Computed properties of Ba2Sc2Au2Te5Se (Pm)

Ba2Sc2Au2Te5Se was modelled from BaScAuTe3 (P21/m) by replacing 16.7% of the Te by Se in an ordered pattern.

HSE06: hybrid DFT (VASP), gave the structure
r2SCAN: meta-GGA DFT (VASP), relaxed for itself

Computing times, on virtual CPUs of a shared Intel Xeon server
Method | k-points | One run
HSE06 (VASP) | 2×3×2 | not given
r2SCAN (VASP) | 3×6×3 | not given
TASK (GPAW) | 3×6×3 | 10 min on 4 CPUs
N12-SX (VASP) | 2×3×2 | not given
One run is the wall time to compute the 12-atom cell from scratch, at fixed geometry with those k-points, plus any analysis of its bands, orbitals and charges, which differs between methods. Semilocal runs correct the energies, forces and stresses of HSE06 (VASP) for a coarse k-mesh, and a single run's time leaves them out.

Spin-orbit coupling is left out of the properties listed below, though the crystal holds Te. The HSE06 k-mesh is coarse, which can put its gap about 0.1 eV off.

data_Ba2Sc2Au2Te5Se
_symmetry_space_group_name_H-M 'Pm'
_symmetry_Int_Tables_number 6
_cell_length_a 8.73
_cell_length_b 4.323
_cell_length_c 10.011
_cell_angle_alpha 90
_cell_angle_beta 105.75
_cell_angle_gamma 90
loop_
_atom_site_label
_atom_site_fract_x
_atom_site_fract_y
_atom_site_fract_z
Sc1 0.6758 0.5 0.159
Sc2 0.3118 0 0.8403
Se1 0.1156 0.5 0.8619
Te1 0.8931 0 0.1265
Te2 0.5521 0.5 0.8538
Te3 0.4418 0 0.1438
Te4 0.7315 0.5 0.4604
Te5 0.2653 0 0.543
Ba1 0.2034 0.5 0.2634
Ba2 0.8139 0 0.7486
Au1 0.0792 0.5 0.5904
Au2 0.9165 0 0.4087

At 0 K, the machine-learned potential PET-MAD-S 1.6 finds no imaginary vibration in a supercell of 24 atoms. Its HSE06 energy of mixing from BaScAuTe3 and BaScAuSe3 in the P21/m structure is +5 meV/atom.

Property | Method and value
Band gap (eV) | HSE06 gives 0.73, r2SCAN gives 0.29
Formation energy (eV/atom) | HSE06 gives −1.371, r2SCAN gives −1.373
Volume per atom (Å³) | HSE06 gives 30.30, r2SCAN gives 30.57

In HSE06 the valence edge is mainly Te p and Au d; the conduction edge is mainly Sc d. PBEsol in the program Quantum ESPRESSO disagrees on the band gap, giving 0.00 eV.